Relaxed structures: AgInO2

Films of AgInO2 with (10-10) faces were cut to different thicknesses. Each has the bulk's composition, and bare surfaces. The in-plane lattice was held at the bulk's, and all atoms relaxed.

The (10-10) surface of AgInO2 (R-3m), 3.9 Å film, relaxed in PBE (VASP):
16
Lattice="3.3396 0 0 0 19.0874 0 0 0 15.8922" pbc="T T F"
In 1.67 3.042 6.479
O 1.67 14.827 6.462
O 1.67 10.901 6.782
Ag 1.67 12.855 6.834
O 0 4.218 7.315
In 0 15.869 7.448
O 1.67 17.21 7.671
Ag 0 6.265 7.786
Ag 1.67 0.097 8.106
O 0 8.24 8.222
In 1.67 9.581 8.444
O 1.67 2.144 8.577
Ag 0 12.595 9.059
O 0 14.549 9.11
In 0 3.321 9.413
O 0 10.623 9.43

The (10-10) surface of AgInO2 (R-3m), 4.8 Å film, relaxed in PBE (VASP):
20
Lattice="3.3396 0 0 0 19.0874 0 0 0 16.8563" pbc="T T F"
In 1.67 3.085 6.45
O 1.67 14.91 6.539
O 1.67 10.885 6.746
Ag 1.67 12.833 6.776
O 0 4.276 7.313
In 0 15.753 7.519
O 0 8.376 7.577
Ag 0 6.377 7.671
Ag 1.67 0 8.428
In 1.67 9.544 8.428
O 1.67 17.002 8.37
O 1.67 2.085 8.486
Ag 0 12.71 9.186
In 0 3.334 9.338
O 0 10.711 9.279
O 0 14.811 9.543
Ag 1.67 6.255 10.081
O 1.67 8.203 10.11
O 1.67 4.178 10.318
In 1.67 16.002 10.406

The (10-10) surface of AgInO2 (R-3m), 5.8 Å film, relaxed in PBE (VASP):
24
Lattice="3.3396 0 0 0 19.0874 0 0 0 17.8204" pbc="T T F"
O 1.67 11.044 5.569
Ag 1.67 13.01 6.05
O 1.67 15.063 6.383
O 0 4.337 6.977
In 1.67 9.997 7.243
Ag 0 6.437 7.257
In 0 15.772 7.455
O 0 8.468 7.652
In 1.67 3.728 8.02
O 1.67 16.966 8.352
O 0 10.774 8.685
Ag 1.67 18.999 8.753
O 1.67 1.951 9.135
Ag 0 12.814 9.067
O 0 14.846 9.469
In 0 8.996 9.801
O 1.67 4.257 10.169
In 1.67 16.04 10.365
In 0 2.728 10.577
Ag 1.67 6.288 10.563
O 1.67 8.388 10.843
O 0 16.75 11.437
Ag 0 18.803 11.77
O 0 1.681 12.251
